Li7Mn4RhO12 (C2)

Li7Mn4RhO12 was built from Li7Mn4CoO12 (C2) by replacing Co by Rh.

How was it computed?
r2SCAN: meta-GGA DFT (VASP), gave the structure
HSE06: hybrid DFT (VASP), at the r2SCAN geometry
PBEsol: plane-wave DFT (Quantum ESPRESSO), relaxed for itself

Computing times, on virtual CPUs of a shared Intel Xeon server
Method | k-points | One run
r2SCAN (VASP) | 5×5×2 | not given
PBEsol (Quantum ESPRESSO) | 5×5×2 | 4.3 min on 16 CPUs
rSCAN (VASP) | 5×5×2 | not given
HSE06 (VASP) | 3×3×1 | not given
One run is the wall time to compute the 24-atom cell from scratch, at fixed geometry with those k-points, plus any analysis of its bands, orbitals and charges, which differs between methods.

The formation energy's elemental references include antiferromagnetic fcc Mn. The spins were started parallel, and another order may lie lower.

Where are the atoms?
Monoclinic, C2 (No. 5), with a = 5.067 Å, b = 8.582 Å, c = 9.661 Å, β = 98.5°
Li 4c (0.224, 0.170, 0.243), 4c (0.245, 0.837, 0.243), 4c (0.240, 0.495, 0.244), 2a (0, 0.334, 0)
O 4c (0.350, 0.655, 0.110), 4c (0.381, 0.165, 0.612), 4c (0.392, 0.333, 0.110), 4c (0.102, 0.341, 0.374), 4c (0.349, 0.014, 0.110), 4c (0.103, 0.990, 0.376)
Mn 2a (0, 0.001, 0), 2a (0, 0.667, 0), 2b (0, 0.498, 1/2), 2b (0, 0.833, 1/2)
Rh 2b (0, 0.166, 1/2)

What does the calculation predict?
Property | r2SCAN | HSE06 | PBEsol
Band gap (eV) | 0.67 | 2.08 | 0.10
Formation energy (eV/atom) | −2.126 | n/a | −1.866
Spin moment per atom (μB) | 0.58 | 0.58 | 0.58
Volume per atom (Å³) | 8.66 | n/a | 8.59

In r2SCAN the valence edge is mainly O p and Mn d; the conduction edge is mainly Mn d.

What is known of its stability?
At 0 K, the machine-learned potential MACE-MPA-0 finds no imaginary vibration at the zone centre.